Pd4CuAg (C2/m)

This crystal was built from Pd4CuIn (C2/m) by replacing In by Ag.

How was it computed?
r2SCAN: meta-GGA DFT (VASP), gave the structure
PBEsol: plane-wave DFT (GPAW), relaxed for itself
PET-OMAD-S: machine-learned potential, relaxed for itself
BEEF-vdW: plane-wave DFT (VASP), relaxed for itself

Computing times, on virtual CPUs of a shared Intel Xeon server
Method | k-points | One run
r2SCAN (VASP) | 11×11×7 | not given
PBEsol (GPAW) | 11×11×7 | 4.3 min on 8 CPUs
BEEF-vdW (VASP) | 11×11×7 | not given
PET-OMAD-S | n/a | under 1 s on 1 CPU
PBEsol+DMFT (w2dynamics) | 10×10×6 | not given
One run is the wall time to compute the 6-atom cell from scratch, at fixed geometry with those k-points, plus any analysis of its bands, orbitals and charges, which differs between methods. DMFT's k-points and times are for primitive cells, which can have fewer atoms, and one run covers its bands and all the iterations of its loop.

BEEF-vdW is a GGA with nonlocal correlation for dispersion forces, fitted with surface chemistry in mind. The density of states is a broadened average over interpolated bands, and can be 20% or more from the value at the Fermi level itself.

What does the calculation predict?
Property | Method and value
Formation energy (eV/atom) | r2SCAN gives −0.035, PBEsol gives −0.019, PET-OMAD-S gives −0.014, BEEF-vdW gives −0.041
Volume per atom (Å³) | r2SCAN gives 14.85, PBEsol gives 14.47, PET-OMAD-S gives 14.41, BEEF-vdW gives 15.71
Bulk modulus (GPa) | PET-OMAD-S gives 173
Density of states at E_F (states/eV per atom) | r2SCAN gives 1.14, PBEsol gives 1.33, BEEF-vdW gives 1.29

It has no band gap in r2SCAN, and the states at the Fermi level are mainly Pd d. Dynamical mean-field theory (PBEsol+DMFT in w2dynamics; U = 5.1 eV and J = 0.7 eV on Pd d) describes the paramagnet at 600 K. Such results depend on U and J. The paramagnet is a Fermi liquid. It has a mass enhancement of 1.1 and no large unscreened d moment.

What is known of its stability?
At 0 K, PET-OMAD-S finds no imaginary vibration in a supercell of 48 atoms.

Where are the atoms?
The crystal is monoclinic (C2/m). Its primitive cell in extended XYZ format, in Å:
6
Lattice="4.3494 -1.9711 -0.0044 4.3494 1.9711 -0.0044 -1.7591 0 5.198" pbc="T T T"
Cu 0 0 0
Pd 2.591 0 0.839
Pd 4.349 0 4.35
Pd 1.757 0 3.512
Pd 5.182 0 1.677
Ag -0.88 0 2.599